Crystal record: NbPt2Ge3 (Pm)

NbPt2Ge3 was derived from HfPt2Ge3 (Pm; itself made from PtGe2 by substitution) by replacing Hf by Nb.

Structure relaxed by r2SCAN in our DFT code. Relaxed separately: the hybrid HSE06 (our DFT code).

Computing times, on virtual CPUs of a shared AMD EPYC server
Method | k-points | One run
r2SCAN (our DFT code) | 9×9×6 | 2 min on 1 CPU
r2SCAN+SOC (our DFT code) | 9×9×6 | 2.8 min on 2 CPUs
MS-PBEl (VASP) | 9×9×6 | not given
HSE06 (our DFT code) | 7×7×5 | 76 s on 4 CPUs
HSE03 (our DFT code) | 7×7×5 | 77 s on 4 CPUs
PBEsol+DMFT (w2dynamics) | 10×8×6 | not given
One run is the wall time to compute the 6-atom cell from scratch, at fixed geometry with those k-points, plus any analysis of its bands, orbitals and charges, which differs between methods. DMFT's k-points and times are for primitive cells, which can have fewer atoms, and one run covers its bands and all the iterations of its loop.

The cell's proportions changed by 45% as it relaxed. The plasma energy is the unscreened one, from the bands' slopes on the Fermi surface, which was sampled on a fine grid of its own, and not on the k-mesh. It is not the plasmon's energy, which is shifted by transitions between bands. Among metals that have been measured, Drude fits to optical data mostly come within 10% of such values for simple and noble metals. They are up to about 40% lower for transition metals and their compounds, and lower still for strongly correlated ones. The mean over directions is a root mean square. Spin-orbit coupling can matter with Pt: in tests on metals with 5d elements, it lowered the plasma energy by 5% typically and 17% at most. The product ρλ of resistivity and mean free path follows from the Fermi surface alone, which was sampled on a fine grid of its own, and not on the k-mesh. It assumes one mean free path λ for all electrons, and gives neither ρ nor λ by itself. The smaller it is, the less resistivity a thin film's or wire's surfaces add. As a guide to real films it is rough: among metals that have been measured, fits to resistivity against thickness match it for some, and are larger for most, at times tenfold. The mean over directions is a harmonic one. Spin-orbit coupling can matter with Pt: in tests on W and Pt, it raised ρλ by 10 to 25%. HSE06 tends to make a metal's bands too wide and its moments too large, so a GGA is often nearer to measurement.

Monoclinic, Pm (No. 6), with a = 4.926 Å, b = 3.660 Å, c = 6.163 Å, β = 113.5°
Ge 1a (0.350, 0, 0.350), 1b (0.150, 1/2, 0.858), 1b (0.689, 1/2, 0.155)
Nb 1a (0.919, 0, 0.506)
Pt 1a (0.902, 0, 0.982), 1b (0.491, 1/2, 0.648)

Formation energy (eV/atom): r2SCAN gives −0.370, HSE06 gives −0.460
Volume per atom (Å³): r2SCAN gives 16.98, HSE06 gives 16.78
Drude plasma energy (mean over directions), in eV: r2SCAN gives 3.40
Resistivity times mean free path, ρλ (mean over directions), in 10⁻¹⁶ Ω m²: r2SCAN gives 20.5

It has no band gap in r2SCAN. It has none in HSE06 or HSE03 either. Dynamical mean-field theory (PBEsol+DMFT in w2dynamics; U = 3 eV and J = 0.48 eV on Nb d) describes the paramagnet at 600 K. Such results depend on U and J. The paramagnet is a Fermi liquid. It has a mass enhancement of 1.1 and no large unscreened d moment.

At 0 K, PBEsol in our DFT code finds no imaginary vibration in a supercell of 144 atoms.